Triclinic Ta2Sb2SO from first principles

Ta2Sb2SO was built from TaNO (P21/c) by replacing 50% of the O by S in an ordered pattern, then replacing N by Sb.

How was it computed?
PBEsol: plane-wave DFT (VASP), gave the structure
MACE-MPA-0: machine-learned potential, relaxed for itself

Computing times, on virtual CPUs of a shared Intel Xeon server
Method | k-points | One run
PBEsol (VASP) | 6×6×6 | 2.7 min on 8 CPUs
r2SCAN (VASP) | 6×6×6 | 5.6 min on 8 CPUs
HSE06 (VASP) | 3×3×3 | 20 min on 16 CPUs
MACE-MPA-0 | n/a | under 1 s on 1 CPU
One run is the wall time to compute the 12-atom cell from scratch, at fixed geometry with those k-points, plus any analysis of its bands, orbitals and charges, which differs between methods.

An atom moved by 0.9 Å as the cell relaxed, so its bonds may not be those that it was built with. The formation energy's elemental references include the S8 molecule. The density of states is a broadened average over interpolated bands, and can be 20% or more from the value at the Fermi level itself.

Where are the atoms?
The crystal is triclinic (P-1). Its primitive cell in fractional coordinates:
a, b, c = 6.453, 6.288, 6.055 Å; α, β, γ = 82.36°, 103.56°, 93.89°
Sb 0.0494 0.737 0.5279
Sb 0.9506 0.263 0.4721
Sb 0.9185 0.2376 0.9733
Sb 0.0815 0.7624 0.0267
S 0.4323 0.1335 0.7157
S 0.5677 0.8665 0.2843
O 0.538 0.6458 0.786
O 0.462 0.3542 0.214
Ta 0.3002 0.1006 0.3129
Ta 0.6998 0.8994 0.6871
Ta 0.6876 0.5705 0.1324
Ta 0.3124 0.4295 0.8676

What does the calculation predict?
Method | Formation energy (eV/atom) | Volume per atom (Å³) | Bulk modulus (GPa) | Density of states within 0.4 eV of E_F (states/eV per atom)
PBEsol | −0.752 | 19.71 | n/a | 0.47
MACE-MPA-0 | −0.789 | 20.65 | 58 | n/a

It has no band gap in PBEsol, and the states at the Fermi level are mainly Ta d.

What is known of its stability?
At 0 K, MACE-MPA-0 finds no imaginary vibration at the zone centre.